Relaxed structures: In5Te2SeS2

One point defect at a time was put into In5Te2SeS2: Se-on-Te antisite; S interstitial. The perfect cell has 30 atoms. Its lattice was held, and the atoms relaxed.

In5Te2SeS2 (C2/m), relaxed in r2SCAN:
{"group": "C2/m", "cell": {"a": 7.213, "b": 4.164, "c": 17.715, "beta": 97.8}, "sites": [["In", "2d", 0, 0.5, 0.5], ["In", "4i", 0.1043, 0, 0.3132], ["In", "4i", 0.1999, 0.5, 0.0966], ["S", "4i", 0.2029, 0, 0.6092], ["Se", "2a", 0, 0, 0], ["Te", "4i", 0.0979, 0.5, 0.7965]]}

In5Te2SeS2 (C2/m), relaxed in PBEsol:
{"group": "C2/m", "cell": {"a": 7.184, "b": 4.147, "c": 17.101, "beta": 98.05}, "sites": [["In", "2d", 0, 0.5, 0.5], ["In", "4i", 0.1067, 0, 0.3195], ["In", "4i", 0.1995, 0.5, 0.0979], ["S", "4i", 0.1991, 0, 0.5982], ["Se", "2a", 0, 0, 0], ["Te", "4i", 0.0977, 0.5, 0.7943]]}

In5Te2SeS2 (C2/m), relaxed in r2SCAN+SOC:
{"group": "C2/m", "cell": {"a": 7.215, "b": 4.166, "c": 17.698, "beta": 97.81}, "sites": [["In", "2d", 0, 0.5, 0.5], ["In", "4i", 0.1047, 0, 0.3139], ["In", "4i", 0.1996, 0.5, 0.0966], ["S", "4i", 0.2025, 0, 0.6086], ["Se", "2a", 0, 0, 0], ["Te", "4i", 0.098, 0.5, 0.796]]}

A neutral Se-on-Te antisite in In5Te2SeS2 (C2/m), 30-atom cell, relaxed in r2SCAN:
30
Lattice="-6.2464 -3.6063 0 6.2464 -3.6063 0 2.0821 1.2021 17.5508" pbc="T T T"
In -4.165 -2.405 1.646
In -0.001 -2.405 1.646
In 4.163 -2.405 1.675
Te -0.004 -4.811 3.586
Te 4.163 -4.808 3.565
Te 2.081 -1.204 3.565
In -2.088 -3.611 5.474
In 2.084 -3.605 5.475
In 6.239 -3.609 5.474
S -4.135 -2.435 6.819
S -0.012 -2.363 6.819
S 4.127 -2.426 6.836
In -0.002 -4.81 8.832
In -2.082 -1.202 8.802
In 2.083 -1.202 8.802
S -2.018 -3.648 10.771
S 2.032 -3.635 10.773
S 6.242 -3.53 10.771
In 2.01 -5.967 12.144
In 0.002 -2.489 12.144
In 4.233 -2.365 12.138
Se 0.005 -4.806 13.967
Te 4.166 -4.804 13.956
Te 2.087 -1.203 13.956
In -2.004 -3.647 15.799
In 2.014 -3.646 15.81
In 6.25 -3.518 15.799
Se 2.051 -5.995 17.514
Se -0.002 -2.439 17.514
Se 4.205 -2.381 17.517

A neutral Se-on-Te antisite in In5Te2SeS2 (C2/m), 30-atom cell, relaxed in PBEsol:
30
Lattice="-6.2212 -3.5918 0 6.2212 -3.5918 0 2.0737 1.1973 16.9323" pbc="T T T"
In 2.072 -5.986 1.62
In -0.001 -2.396 1.62
In 4.149 -2.393 1.639
Te -0.001 -4.79 3.468
Te -2.075 -1.199 3.458
Te 2.072 -1.198 3.458
In -2.076 -3.598 5.399
In 2.079 -3.589 5.404
In 6.215 -3.591 5.399
S -4.144 -2.408 6.782
S -0.01 -2.385 6.782
S 4.147 -2.395 6.798
In -0.002 -4.79 8.473
In -2.073 -1.199 8.506
In 2.073 -1.196 8.506
S -2.037 -3.619 10.193
S 2.042 -3.61 10.189
S 6.216 -3.546 10.193
In 2.019 -5.954 11.59
In 0 -2.458 11.59
In 4.198 -2.365 11.589
Se 0.003 -4.787 13.472
Te 4.149 -4.786 13.457
Te 2.077 -1.197 13.457
In -1.988 -3.639 15.212
In 1.993 -3.639 15.214
In 6.223 -3.494 15.212
Se 2.054 -5.974 16.899
Se 0.001 -2.418 16.899
Se 4.173 -2.38 16.903

A neutral Se-on-Te antisite in In5Te2SeS2 (C2/m), 30-atom cell, relaxed in r2SCAN+SOC:
30
Lattice="-6.2485 -3.6076 0 6.2485 -3.6076 0 2.0828 1.2025 17.5336" pbc="T T T"
In -4.166 -2.406 1.646
In -0.001 -2.405 1.646
In 4.165 -2.406 1.674
Te -0.004 -4.812 3.574
Te 4.164 -4.809 3.554
Te 2.083 -1.204 3.554
In -2.087 -3.613 5.477
In 2.085 -3.606 5.478
In 6.242 -3.608 5.477
S -4.137 -2.434 6.82
S -0.011 -2.365 6.82
S 4.13 -2.425 6.838
In -0.003 -4.812 8.821
In -2.082 -1.202 8.794
In 2.083 -1.202 8.794
S -2.021 -3.649 10.754
S 2.034 -3.636 10.756
S 6.244 -3.533 10.754
In 2.014 -5.971 12.123
In 0.001 -2.486 12.123
In 4.23 -2.368 12.117
Te 4.167 -4.806 13.95
Te 2.087 -1.203 13.95
Se 0.004 -4.808 13.963
In -2 -3.651 15.78
In 2.01 -3.65 15.789
In 6.252 -3.515 15.78
Se 2.05 -5.995 17.498
Se -0.001 -2.442 17.498
Se 4.206 -2.382 17.501

A neutral S interstitial in In5Te2SeS2 (C2/m), 30-atom cell, relaxed in r2SCAN:
31
Lattice="-6.2464 -3.6063 0 6.2464 -3.6063 0 2.0821 1.2021 17.5508" pbc="T T T"
Se -2.073 -2.948 0.03
Se 0.642 -0.438 0.03
In -4.152 -2.471 1.657
In 0.016 -2.477 1.657
In 4.177 -2.474 2.039
Te 0.052 -4.856 3.506
Te -2.067 -1.313 3.516
Te 2.061 -1.25 3.516
In -2.07 -3.697 5.589
In 2.113 -3.666 5.587
In -0.005 -0.06 5.589
S -4.16 -2.469 6.978
S 0.013 -2.484 6.978
S 4.18 -2.473 6.953
In 0.018 -4.876 8.742
In -2.081 -1.3 8.72
In 2.065 -1.268 8.72
S -2.112 -3.664 10.48
S 2.101 -3.673 10.481
S 0.002 -0.114 10.48
In -4.14 -2.503 11.871
In -0.006 -2.45 11.871
In 4.123 -2.506 11.867
Te -0.023 -4.899 13.687
Te -2.098 -1.3 14.03
Te 2.057 -1.283 14.03
In -1.961 -3.798 15.705
In 1.923 -3.776 15.679
In 6.208 -3.522 15.705
S 6.249 -1.278 17.085
Se 3.522 -2.852 17.542

A neutral S interstitial in In5Te2SeS2 (C2/m), 30-atom cell, relaxed in PBEsol:
31
Lattice="-6.2212 -3.5918 0 6.2212 -3.5918 0 2.0737 1.1973 16.9323" pbc="T T T"
In -4.138 -2.467 1.613
In 0.009 -2.465 1.613
In 4.158 -2.466 2.036
Te 0.065 -4.829 3.46
Te -2.063 -1.331 3.465
Te 2.03 -1.237 3.465
In -2.065 -3.693 5.452
In 2.1 -3.654 5.45
In -0.017 -0.057 5.452
S 4.141 -2.475 6.83
S -4.136 -2.474 6.851
S 0.004 -2.461 6.851
In -2.074 -1.294 8.42
In 2.056 -1.265 8.42
In 0.017 -4.857 8.452
S -2.111 -3.648 10.001
S 2.11 -3.648 9.999
S 0 -0.121 10.001
In -4.109 -2.497 11.408
In 4.099 -2.5 11.408
In -0.003 -2.425 11.408
Te -0.012 -4.874 13.122
Te -2.082 -1.286 13.437
Te 2.059 -1.276 13.437
In -1.946 -3.773 15.129
In 1.924 -3.756 15.117
In 6.195 -3.507 15.129
S 6.223 -1.274 16.487
Se 3.582 -2.798 16.904
Se 0.008 -1.823 16.922
Se 2.64 0.802 16.922

A neutral S interstitial in In5Te2SeS2 (C2/m), 30-atom cell, relaxed in r2SCAN+SOC:
31
Lattice="-6.2485 -3.6076 0 6.2485 -3.6076 0 2.0828 1.2025 17.5336" pbc="T T T"
Se -2.073 -2.948 0.029
Se 0.644 -0.438 0.029
In -4.154 -2.472 1.656
In 0.015 -2.478 1.656
In 4.176 -2.477 2.04
Te 0.05 -4.859 3.508
Te -2.069 -1.316 3.518
Te 2.059 -1.251 3.518
In -2.072 -3.699 5.588
In 2.113 -3.668 5.586
In -0.007 -0.061 5.588
S 4.181 -2.474 6.947
S -4.165 -2.469 6.973
S 0.012 -2.489 6.973
In 0.019 -4.877 8.734
In -2.082 -1.301 8.713
In 2.065 -1.269 8.713
S -2.114 -3.663 10.471
S 2.101 -3.675 10.471
S 0.003 -0.115 10.471
In -4.139 -2.504 11.857
In 4.124 -2.507 11.851
In -0.006 -2.449 11.857
Te -0.02 -4.899 13.663
Te -2.097 -1.298 14.009
Te 2.06 -1.283 14.009
In -1.957 -3.798 15.687
In 1.924 -3.777 15.664
In 6.214 -3.52 15.687
S 6.252 -1.278 17.067
Se 3.525 -2.852 17.526
